Relaxed structures: InAl2P2As

Shear strain was applied to InAl2P2As between [1-100] and [11-20]. The strain is the decrease of the right angle between them, in hundredths of a radian. Indices refer to the conventional cell of the ordered crystal (P3m1). Only the atoms relaxed in the strained cells.

InAl2P2As (P3m1), relaxed in PBE (VASP):
{"group": "P3m1", "cell": {"a": 4.039, "c": 9.968}, "sites": [["Al", "1a", 0, 0, 0.653], ["Al", "1c", "2/3", "1/3", 0.3402], ["As", "1a", 0, 0, 0.8998], ["In", "1b", "1/3", "2/3", 0.0094], ["P", "1b", "1/3", "2/3", 0.2676], ["P", "1c", "2/3", "1/3", 0.58]]}

InAl2P2As (P3m1), relaxed in LAK (VASP):
{"group": "P3m1", "cell": {"a": 4.044, "c": 9.978}, "sites": [["Al", "1a", 0, 0, 0.6533], ["Al", "1c", "2/3", "1/3", 0.3409], ["As", "1a", 0, 0, 0.8995], ["In", "1b", "1/3", "2/3", 0.0085], ["P", "1b", "1/3", "2/3", 0.2679], ["P", "1c", "2/3", "1/3", 0.58]]}

InAl2P2As (P3m1), +1.12% shear strain between [1-100] and [11-20], relaxed in PBE (VASP):
6
Lattice="3.5096 2.0393 0 -3.487 2.0001 0 0 0 9.9684" pbc="T T T"
In 0 0.008 0.094
P 0.023 4.033 2.668
Al -1.155 2.013 3.391
P -1.155 2.011 5.782
Al 1.177 2.03 6.509
As 1.177 2.024 8.97

InAl2P2As (P3m1), +1.12% shear strain between [1-100] and [11-20], relaxed in LAK (VASP):
6
Lattice="3.5133 2.0415 0 -3.4907 2.0023 0 0 0 9.9784" pbc="T T T"
In -0.001 0.008 0.085
P 0.023 4.038 2.673
Al -1.156 2.015 3.402
P -1.156 2.013 5.787
Al 1.179 2.031 6.519
As 1.178 2.026 8.975

InAl2P2As (P3m1), +1.12% shear strain between [1-100] and [11-20], relaxed in LDA (CP2K):
6
Lattice="3.4536 2.0068 0 -3.4314 1.9682 0 0 0 9.7966" pbc="T T T"
In 0 0.007 0.091
P 0.022 3.969 2.616
Al -1.136 1.981 3.325
P -1.136 1.979 5.683
Al 1.159 1.998 6.403
As 1.159 1.991 8.822

InAl2P2As (P3m1), +2.25% shear strain between [1-100] and [11-20], relaxed in PBE (VASP):
6
Lattice="3.521 2.0591 0 -3.4756 1.9804 0 0 0 9.9684" pbc="T T T"
In 0 0.015 0.094
P 0.046 4.028 2.667
Al -1.143 2.006 3.391
P -1.144 2.002 5.782
Al 1.188 2.041 6.509
As 1.189 2.026 8.97

InAl2P2As (P3m1), +2.25% shear strain between [1-100] and [11-20], relaxed in LAK (VASP):
6
Lattice="3.5247 2.0613 0 -3.4792 1.9825 0 0 0 9.9784" pbc="T T T"
In -0.005 0.015 0.084
P 0.048 4.033 2.673
Al -1.142 2.008 3.402
P -1.143 2.005 5.788
Al 1.192 2.041 6.519
As 1.186 2.029 8.975

InAl2P2As (P3m1), +2.25% shear strain between [1-100] and [11-20], relaxed in LDA (CP2K):
6
Lattice="3.4648 2.0262 0 -3.4201 1.9488 0 0 0 9.7966" pbc="T T T"
In 0 0.015 0.091
P 0.045 3.962 2.616
Al -1.125 1.974 3.325
P -1.125 1.971 5.683
Al 1.169 2.009 6.403
As 1.17 1.994 8.822

InAl2P2As (P3m1), +3.38% shear strain between [1-100] and [11-20], relaxed in PBE (VASP):
6
Lattice="3.5324 2.0789 0 -3.4641 1.9606 0 0 0 9.9684" pbc="T T T"
In 0.001 0.023 0.094
P 0.069 4.022 2.667
Al -1.132 1.999 3.391
P -1.133 1.994 5.782
Al 1.199 2.051 6.509
As 1.201 2.03 8.97

InAl2P2As (P3m1), +3.38% shear strain between [1-100] and [11-20], relaxed in LAK (VASP):
6
Lattice="3.5362 2.0811 0 -3.4678 1.9627 0 0 0 9.9784" pbc="T T T"
In -0.004 0.02 0.084
P 0.071 4.029 2.673
Al -1.131 2.003 3.402
P -1.131 1.998 5.788
Al 1.202 2.053 6.519
As 1.198 2.03 8.975

InAl2P2As (P3m1), +3.38% shear strain between [1-100] and [11-20], relaxed in LDA (CP2K):
6
Lattice="3.4761 2.0457 0 -3.4089 1.9293 0 0 0 9.7966" pbc="T T T"
In 0 0.022 0.091
P 0.068 3.956 2.616
Al -1.114 1.968 3.325
P -1.114 1.962 5.683
Al 1.18 2.02 6.403
As 1.182 1.997 8.822
